Monoclinic BaSrGa4 from first principles

This crystal was built from BaSi2 (P-3m1) by replacing 50% of the Ba by Sr in an ordered pattern, then replacing Si by Ga.

How was it computed?
r2SCAN: meta-GGA DFT (VASP), gave the structure
PBEsol: plane-wave DFT (GPAW), relaxed for itself
SevenNet-0: machine-learned potential, relaxed for itself

Computing times, on virtual CPUs of a shared Intel Xeon server
Method | k-points | One run
r2SCAN (VASP) | 7×9×5 | not given
r2SCAN (GPAW) | 7×9×5 | 2.5 min on 8 CPUs
PBEsol (GPAW) | 7×9×5 | 2.3 min on 2 CPUs
SevenNet-0 | n/a | under 1 s on 1 CPU
One run is the wall time to compute the 6-atom cell from scratch, at fixed geometry with those k-points, plus any analysis of its bands, orbitals and charges, which differs between methods.

To within 0.02 Å, the relaxed crystal has the higher symmetry Pmmm. In a test of crystals so near a higher symmetry, about one in twenty had stopped over 1 meV per atom short of its minimum. The density of states is a broadened average over interpolated bands, and can be 20% or more from the value at the Fermi level itself.

What does the calculation predict?
Property | r2SCAN | PBEsol | SevenNet-0
Formation energy (eV/atom) | −0.588 | −0.486 | −0.497
Volume per atom (Å³) | 27.33 | 26.85 | 28.06
Bulk modulus (GPa) | n/a | n/a | 35
Density of states at E_F (states/eV per atom) | 0.41 | 0.50 | n/a

It has no band gap in r2SCAN, and the states at the Fermi level are mainly Ga p.

What has been measured?
A sample of this composition has been made, with a cell that fits P6/mmm (Pecher, 2013).

What is known of its stability?
At 0 K, SevenNet-0 finds no imaginary vibration in a supercell of 24 atoms.

Where are the atoms?
Monoclinic, P2/m (No. 10), with a = 4.975 Å, b = 4.358 Å, c = 7.563 Å, β = 90.0°
Ga 2m (0.500, 0, 0.330), 2n (0.500, 1/2, 0.164)
Sr 1a (0, 0, 0)
Ba 1f (0, 1/2, 1/2)